Crystal record: RhPtRuAl3 (P4mm)

RhPtRuAl3 was modelled from RhPtNiAl3 (P4mm; itself made from NiAl by substitution) by replacing Ni by Ru.

The geometry is from PBEsol (420 eV cutoff) under symmetry constraints. Values from the machine-learned potential PET-OMat-S follow a separate relaxation.

Computing times, on virtual CPUs of a shared Intel Xeon (Granite Rapids) server
Method | k-points | One run
PBEsol | 14×14×4 | 62 s on 1 CPU
r2SCAN | 14×14×4 | 96 s on 1 CPU
PET-OMat-S | n/a | under 1 s on 1 CPU
One run is the wall time to compute the 6-atom cell from scratch, at fixed geometry with those k-points, plus any analysis of its bands, orbitals and charges, which differs between methods.

The plasma energy is the unscreened one, from the bands' slopes on the Fermi surface, which was sampled on a fine grid of its own, and not on the k-mesh. It is not the plasmon's energy, which is shifted by transitions between bands. Among metals that have been measured, Drude fits to optical data mostly come within 10% of such values for simple and noble metals. They are up to about 40% lower for transition metals and their compounds, and lower still for strongly correlated ones. The mean over directions is a root mean square. Spin-orbit coupling can matter with Pt: in tests on metals with 5d elements, it lowered the plasma energy by 5% typically and 17% at most. The resistivity is only the part that phonons cause in a perfect, ordered crystal, by the Boltzmann equation with harmonic phonons and no thermal expansion. In tests, half of 39 compounds measured 1.2 to 2 times PBEsol's, in part from their defects. A third measured more, carbides often several times as much, and a few somewhat less. Spin-orbit coupling is left out, and can matter with Pt: in tests with Ta, W, Re, Ir and Pt, leaving it out put the resistivity 4 to 36% low. The mean over directions is the inverse of the mean conductivity, and is near a polycrystal's value.

Formation energy (eV/atom): PBEsol gives −0.950, PET-OMat-S gives −0.949
Volume per atom (Å³): PBEsol gives 13.47, PET-OMat-S gives 13.86
Resistivity from phonons at 300 K (mean over directions), in μΩ cm: PBEsol gives 9.0
Drude plasma energy (mean over directions), in eV: PBEsol gives 4.31

It has no band gap in PBEsol.

At 0 K, PBEsol finds no imaginary vibration in a supercell of 108 atoms.

The crystal is tetragonal (P4mm). Its primitive cell in extended XYZ format, in Å:
6
Lattice="3.0252 0 0 0 3.0252 0 0 0 8.8301" pbc="T T T"
Al 1.513 1.513 1.528
Al 1.513 1.513 4.473
Al 1.513 1.513 7.247
Ru 0 0 5.886
Rh 0 0 2.93
Pt 0 0 0.01